Relaxed structures: In3P2As

Biaxial strain was applied to In3P2As in the (100) plane. Positive strain is tensile. Indices refer to the conventional cell of the ordered crystal (I-4m2). On the cubic axes of the simpler crystal in which P and As aren't told apart, (100) is of the type {110}. The atoms and the rest of the lattice relaxed, so that the only stress is the imposed one.

In3P2As (I-4m2), -1.6% biaxial strain in the (100) plane, relaxed in r2SCAN:
{"group": "Imm2", "cell": {"a": 4.159, "b": 4.275, "c": 17.614}, "sites": [["As", "2a", 0, 0, 0.2508], ["In", "2b", 0, 0.5, 0.3362], ["In", "2b", 0, 0.5, 0.6622], ["In", "2b", 0, 0.5, 0.9992], ["P", "2a", 0, 0, 0.5823], ["P", "2a", 0, 0, 0.9193]]}

In3P2As (I-4m2), -1.6% biaxial strain in the (100) plane, relaxed in PBEsol:
{"group": "Imm2", "cell": {"a": 4.141, "b": 4.26, "c": 17.524}, "sites": [["As", "2b", 0, 0.5, 0.2509], ["In", "2a", 0, 0, 0.3363], ["In", "2a", 0, 0, 0.662], ["In", "2a", 0, 0, 0.9992], ["P", "2b", 0, 0.5, 0.5823], ["P", "2b", 0, 0.5, 0.9195]]}

In3P2As (I-4m2), -0.8% biaxial strain in the (100) plane, relaxed in r2SCAN:
{"group": "Imm2", "cell": {"a": 4.192, "b": 4.25, "c": 17.757}, "sites": [["As", "2b", 0, 0.5, 0.2504], ["In", "2a", 0, 0, 0.3366], ["In", "2a", 0, 0, 0.6626], ["In", "2a", 0, 0, 0.9996], ["P", "2b", 0, 0.5, 0.5819], ["P", "2b", 0, 0.5, 0.9189]]}

In3P2As (I-4m2), -0.8% biaxial strain in the (100) plane, relaxed in PBEsol:
{"group": "Imm2", "cell": {"a": 4.175, "b": 4.233, "c": 17.666}, "sites": [["As", "2a", 0, 0, 0.2504], ["In", "2b", 0, 0.5, 0.3367], ["In", "2b", 0, 0.5, 0.6624], ["In", "2b", 0, 0.5, 0.9996], ["P", "2a", 0, 0, 0.5818], ["P", "2a", 0, 0, 0.919]]}

In3P2As (I-4m2), +0.8% biaxial strain in the (100) plane, relaxed in r2SCAN:
{"group": "Imm2", "cell": {"a": 4.204, "b": 4.26, "c": 18.043}, "sites": [["As", "2b", 0, 0.5, 0.2504], ["In", "2a", 0, 0, 0.3366], ["In", "2a", 0, 0, 0.6627], ["In", "2a", 0, 0, 0.9997], ["P", "2b", 0, 0.5, 0.5819], ["P", "2b", 0, 0.5, 0.9188]]}

In3P2As (I-4m2), +0.8% biaxial strain in the (100) plane, relaxed in PBEsol:
{"group": "Imm2", "cell": {"a": 4.185, "b": 4.242, "c": 17.951}, "sites": [["As", "2a", 0, 0, 0.2504], ["In", "2b", 0, 0.5, 0.3367], ["In", "2b", 0, 0.5, 0.6625], ["In", "2b", 0, 0.5, 0.9996], ["P", "2a", 0, 0, 0.5818], ["P", "2a", 0, 0, 0.9189]]}

In3P2As (I-4m2), +1.6% biaxial strain in the (100) plane, relaxed in r2SCAN:
{"group": "Imm2", "cell": {"a": 4.183, "b": 4.294, "c": 18.187}, "sites": [["As", "2b", 0, 0.5, 0.2507], ["In", "2a", 0, 0, 0.3362], ["In", "2a", 0, 0, 0.6624], ["In", "2a", 0, 0, 0.9994], ["P", "2b", 0, 0.5, 0.5822], ["P", "2b", 0, 0.5, 0.9191]]}

In3P2As (I-4m2), +1.6% biaxial strain in the (100) plane, relaxed in PBEsol:
{"group": "Imm2", "cell": {"a": 4.164, "b": 4.276, "c": 18.094}, "sites": [["As", "2a", 0, 0, 0.2507], ["In", "2b", 0, 0.5, 0.3364], ["In", "2b", 0, 0.5, 0.6622], ["In", "2b", 0, 0.5, 0.9993], ["P", "2a", 0, 0, 0.5821], ["P", "2a", 0, 0, 0.9192]]}

In3P2As (I-4m2), +1.6% biaxial strain in the (100) plane, other dimensions held, relaxed in r2SCAN:
{"group": "Imm2", "cell": {"a": 4.226, "b": 4.294, "c": 18.187}, "sites": [["As", "2a", 0, 0, 0.2504], ["In", "2b", 0, 0.5, 0.3365], ["In", "2b", 0, 0.5, 0.6627], ["In", "2b", 0, 0.5, 0.9996], ["P", "2a", 0, 0, 0.5819], ["P", "2a", 0, 0, 0.9189]]}

In3P2As (I-4m2), +1.6% biaxial strain in the (100) plane, other dimensions held, relaxed in PBEsol:
{"group": "Imm2", "cell": {"a": 4.209, "b": 4.276, "c": 18.094}, "sites": [["As", "2b", 0, 0.5, 0.2504], ["In", "2a", 0, 0, 0.3367], ["In", "2a", 0, 0, 0.6625], ["In", "2a", 0, 0, 0.9996], ["P", "2b", 0, 0.5, 0.5818], ["P", "2b", 0, 0.5, 0.919]]}
